Computed properties of V5WRu4 (P4/mmm)

This crystal was built from V5CrRu4 (P4/mmm) by replacing Cr by W.

Method
The DFT code relaxed the cell in r2SCAN, with the DFT code's soft PAW datasets, plane waves to 500 eV, Gaussian smearing of 0.1 eV. A copy was also relaxed with PBEsol and the machine-learned potential MACE-MPA-0.

Computing times, on virtual CPUs of a shared AMD EPYC server
Method | k-points | One run
r2SCAN | 10×10×2 | 59 s on 1 CPU
PBEsol | 10×10×2 | 51 s on 1 CPU
r2SCAN+rVV10 | 10×10×2 | 45 s on 1 CPU
MACE-MPA-0 | n/a | under 1 s on 1 CPU
One run is the wall time to compute the 10-atom cell from scratch, at fixed geometry with those k-points, plus any analysis of its bands, orbitals and charges, which differs between methods.

The density of states is a broadened average over interpolated bands, and can be 20% or more from the value at the Fermi level itself.

Structure
The crystal is tetragonal (P4/mmm). Its primitive cell in JSON:
{"lattice_angstrom": [[3.0038, 0.0, 0.0], [0.0, 3.0038, 0.0], [0.0, 0.0, 15.0177]], "species": ["V", "V", "V", "V", "V", "W", "Ru", "Ru", "Ru", "Ru"], "fractional": [[0.0, 0.0, 0.0], [0.0, 0.0, 0.1984], [0.0, 0.0, 0.8016], [0.0, 0.0, 0.3993], [0.0, 0.0, 0.6007], [0.5, 0.5, 0.5], [0.5, 0.5, 0.0982], [0.5, 0.5, 0.9018], [0.5, 0.5, 0.296], [0.5, 0.5, 0.704]]}

Stability
At 0 K, PBEsol finds no imaginary vibration at the zone centre.

Properties
Property | r2SCAN | PBEsol | MACE-MPA-0
Formation energy (eV/atom) | −0.277 | −0.220 | −0.229
Volume per atom (Å³) | 13.55 | 13.33 | 13.88
Bulk modulus (GPa) | 269 | 273 | 239
Density of states at E_F (states/eV per atom) | 1.17 | 1.20 | n/a
Shear modulus (GPa) | 107 | 107 | 76
Debye temperature from elasticity (K) | 451 | 450 | 384

It has no band gap in r2SCAN, and the states at the Fermi level are mainly V d and Ru d.